Relaxed structures: GeO2

In GeO2, one Ge atom in 16 was replaced by Be or Na. All runs used one cell of 48 atoms, in which the atoms and the lattice relaxed.

Be substituting for Ge in GeO2 (Pbcn), 1 in 16, spin-polarized, relaxed in r2SCAN:
{"group": "C2", "cell": {"a": 12.721, "b": 10.706, "c": 8.557, "beta": 131.52}, "sites": [["Be", "2a", 0, 0.267, 0], ["Ge", "2a", 0, 0.7968, 0], ["Ge", "2b", 0, 0.2972, 0.5], ["Ge", "2b", 0, 0.8006, 0.5], ["Ge", "4c", 0.0005, 0.55, 0.2513], ["Ge", "4c", 0.0017, 0.0482, 0.7527], ["Ge", "4c", 0.2448, 0.4518, 0.2498], ["Ge", "4c", 0.2456, 0.2028, 0.9972], ["Ge", "4c", 0.2489, 0.9533, 0.2489], ["Ge", "4c", 0.2489, 0.2055, 0.4969], ["O", "4c", 0.0751, 0.4367, 0.9671], ["O", "4c", 0.0831, 0.1805, 0.9492], ["O", "4c", 0.0842, 0.6833, 0.4522], ["O", "4c", 0.0852, 0.1823, 0.4527], ["O", "4c", 0.0856, 0.9325, 0.4681], ["O", "4c", 0.0856, 0.9311, 0.9686], ["O", "4c", 0.0859, 0.6842, 0.95], ["O", "4c", 0.0861, 0.4321, 0.4687], ["O", "4c", 0.162, 0.3148, 0.2758], ["O", "4c", 0.1623, 0.3208, 0.7822], ["O", "4c", 0.1651, 0.5677, 0.799], ["O", "4c", 0.1652, 0.5705, 0.3008], ["O", "4c", 0.1653, 0.8178, 0.2802], ["O", "4c", 0.1656, 0.0678, 0.2998], ["O", "4c", 0.1673, 0.0668, 0.7984], ["O", "4c", 0.1692, 0.8186, 0.7833]]}

Be substituting for Ge in GeO2 (Pbcn), 1 in 16, spin-polarized, relaxed in PBEsol:
{"group": "C2", "cell": {"a": 12.792, "b": 10.734, "c": 8.579, "beta": 131.62}, "sites": [["Be", "2a", 0, 0.2747, 0], ["Ge", "2a", 0, 0.7958, 0], ["Ge", "2b", 0, 0.2975, 0.5], ["Ge", "2b", 0, 0.8, 0.5], ["Ge", "4c", 0.0008, 0.5487, 0.251], ["Ge", "4c", 0.0019, 0.0477, 0.7526], ["Ge", "4c", 0.244, 0.4508, 0.2487], ["Ge", "4c", 0.2463, 0.2028, 0.9984], ["Ge", "4c", 0.2483, 0.2067, 0.494], ["Ge", "4c", 0.2489, 0.9537, 0.2492], ["O", "4c", 0.0759, 0.4338, 0.9654], ["O", "4c", 0.0828, 0.1812, 0.9494], ["O", "4c", 0.0847, 0.6824, 0.4532], ["O", "4c", 0.0852, 0.1819, 0.4528], ["O", "4c", 0.0857, 0.9305, 0.9686], ["O", "4c", 0.0861, 0.6827, 0.951], ["O", "4c", 0.0862, 0.9317, 0.4684], ["O", "4c", 0.0865, 0.4314, 0.4693], ["O", "4c", 0.1602, 0.3153, 0.2728], ["O", "4c", 0.1624, 0.3215, 0.783], ["O", "4c", 0.1647, 0.0684, 0.2981], ["O", "4c", 0.1649, 0.5685, 0.7982], ["O", "4c", 0.1653, 0.5709, 0.3007], ["O", "4c", 0.1653, 0.8182, 0.2806], ["O", "4c", 0.1668, 0.0676, 0.7973], ["O", "4c", 0.1674, 0.8196, 0.7835]]}

Be substituting for Ge in GeO2 (Pbcn), 1 in 16, spin-polarized, relaxed in r2SCAN+D3(BJ)-ATM:
{"group": "C2", "cell": {"a": 12.701, "b": 10.688, "c": 8.54, "beta": 131.5}, "sites": [["Be", "2a", 0, 0.2677, 0], ["Ge", "2a", 0, 0.7967, 0], ["Ge", "2b", 0, 0.2971, 0.5], ["Ge", "2b", 0, 0.8006, 0.5], ["Ge", "4c", 0.0005, 0.5499, 0.2513], ["Ge", "4c", 0.0017, 0.0482, 0.7528], ["Ge", "4c", 0.2449, 0.4518, 0.2499], ["Ge", "4c", 0.2456, 0.2028, 0.9973], ["Ge", "4c", 0.2489, 0.9533, 0.2488], ["Ge", "4c", 0.2489, 0.2055, 0.4968], ["O", "4c", 0.075, 0.4364, 0.9671], ["O", "4c", 0.0831, 0.1806, 0.9494], ["O", "4c", 0.0842, 0.6833, 0.4523], ["O", "4c", 0.0852, 0.1822, 0.4529], ["O", "4c", 0.0856, 0.9311, 0.9684], ["O", "4c", 0.0856, 0.9325, 0.468], ["O", "4c", 0.0859, 0.684, 0.9502], ["O", "4c", 0.086, 0.432, 0.4685], ["O", "4c", 0.1619, 0.315, 0.2759], ["O", "4c", 0.1623, 0.3209, 0.7824], ["O", "4c", 0.165, 0.5677, 0.7989], ["O", "4c", 0.1652, 0.5706, 0.3007], ["O", "4c", 0.1653, 0.8179, 0.2804], ["O", "4c", 0.1657, 0.0678, 0.2998], ["O", "4c", 0.1674, 0.0668, 0.7984], ["O", "4c", 0.1691, 0.8187, 0.7834]]}

Na substituting for Ge in GeO2 (Pbcn), 1 in 16, spin-polarized, relaxed in r2SCAN:
{"group": "C2", "cell": {"a": 12.851, "b": 10.845, "c": 8.642, "beta": 131.59}, "sites": [["Ge", "2a", 0, 0.7996, 0], ["Ge", "2b", 0, 0.297, 0.5], ["Ge", "2b", 0, 0.7994, 0.5], ["Ge", "4c", 0.002, 0.5496, 0.7496], ["Ge", "4c", 0.0045, 0.0475, 0.7533], ["Ge", "4c", 0.246, 0.7009, 0.4902], ["Ge", "4c", 0.2471, 0.2, 0.9897], ["Ge", "4c", 0.2478, 0.9546, 0.2475], ["Ge", "4c", 0.2489, 0.4561, 0.2558], ["Na", "2a", 0, 0.2808, 0], ["O", "4c", 0.0798, 0.933, 0.4608], ["O", "4c", 0.0809, 0.4452, 0.9731], ["O", "4c", 0.0822, 0.6826, 0.4485], ["O", "4c", 0.085, 0.6866, 0.9476], ["O", "4c", 0.0868, 0.184, 0.4535], ["O", "4c", 0.0868, 0.9293, 0.9686], ["O", "4c", 0.0873, 0.4312, 0.4672], ["O", "4c", 0.096, 0.1667, 0.946], ["O", "4c", 0.1624, 0.5696, 0.2992], ["O", "4c", 0.1626, 0.3208, 0.7792], ["O", "4c", 0.1631, 0.8171, 0.2755], ["O", "4c", 0.1631, 0.5654, 0.7973], ["O", "4c", 0.1649, 0.0695, 0.3001], ["O", "4c", 0.1685, 0.0645, 0.7896], ["O", "4c", 0.1751, 0.8145, 0.7795], ["O", "4c", 0.1833, 0.3228, 0.3123]]}

Na substituting for Ge in GeO2 (Pbcn), 1 in 16, spin-polarized, relaxed in PBEsol:
{"group": "C2", "cell": {"a": 12.975, "b": 10.84, "c": 8.672, "beta": 131.85}, "sites": [["Ge", "2a", 0, 0.7995, 0], ["Ge", "2b", 0, 0.2976, 0.5], ["Ge", "2b", 0, 0.7969, 0.5], ["Ge", "4c", 0, 0.5492, 0.2504], ["Ge", "4c", 0.0056, 0.0449, 0.7494], ["Ge", "4c", 0.2461, 0.4507, 0.2552], ["Ge", "4c", 0.2476, 0.7051, 0.4972], ["Ge", "4c", 0.2478, 0.9557, 0.2475], ["Ge", "4c", 0.2486, 0.7009, 0.0071], ["Na", "2a", 0, 0.2789, 0], ["O", "4c", 0.0803, 0.9306, 0.4616], ["O", "4c", 0.0812, 0.4429, 0.971], ["O", "4c", 0.0833, 0.6854, 0.9484], ["O", "4c", 0.0834, 0.6811, 0.4511], ["O", "4c", 0.0849, 0.1828, 0.4517], ["O", "4c", 0.086, 0.4324, 0.47], ["O", "4c", 0.0867, 0.9301, 0.9679], ["O", "4c", 0.0966, 0.167, 0.9438], ["O", "4c", 0.1617, 0.0712, 0.2946], ["O", "4c", 0.1634, 0.819, 0.2751], ["O", "4c", 0.1634, 0.3211, 0.7803], ["O", "4c", 0.1636, 0.5665, 0.7999], ["O", "4c", 0.1645, 0.5714, 0.3027], ["O", "4c", 0.1692, 0.0645, 0.7868], ["O", "4c", 0.1707, 0.8151, 0.7816], ["O", "4c", 0.1782, 0.3259, 0.3119]]}

Na substituting for Ge in GeO2 (Pbcn), 1 in 16, spin-polarized, relaxed in r2SCAN+D3(BJ)-ATM:
{"group": "C2", "cell": {"a": 12.83, "b": 10.827, "c": 8.624, "beta": 131.57}, "sites": [["Ge", "2a", 0, 0.7995, 0], ["Ge", "2b", 0, 0.297, 0.5], ["Ge", "2b", 0, 0.7994, 0.5], ["Ge", "4c", 0.002, 0.5496, 0.7496], ["Ge", "4c", 0.0045, 0.0475, 0.7533], ["Ge", "4c", 0.2461, 0.7009, 0.4903], ["Ge", "4c", 0.2471, 0.2002, 0.99], ["Ge", "4c", 0.2477, 0.9547, 0.2474], ["Ge", "4c", 0.2489, 0.456, 0.2557], ["Na", "2a", 0, 0.2809, 0], ["O", "4c", 0.0799, 0.9329, 0.4608], ["O", "4c", 0.0809, 0.445, 0.973], ["O", "4c", 0.0822, 0.6826, 0.4488], ["O", "4c", 0.085, 0.6865, 0.9477], ["O", "4c", 0.0868, 0.1838, 0.4536], ["O", "4c", 0.0868, 0.9292, 0.9684], ["O", "4c", 0.0873, 0.4311, 0.4671], ["O", "4c", 0.096, 0.1667, 0.9464], ["O", "4c", 0.1624, 0.5697, 0.2989], ["O", "4c", 0.1626, 0.3209, 0.7794], ["O", "4c", 0.1631, 0.5655, 0.7971], ["O", "4c", 0.1632, 0.8172, 0.2757], ["O", "4c", 0.165, 0.0695, 0.3001], ["O", "4c", 0.1685, 0.0646, 0.7895], ["O", "4c", 0.1751, 0.8146, 0.7797], ["O", "4c", 0.1829, 0.323, 0.3122]]}
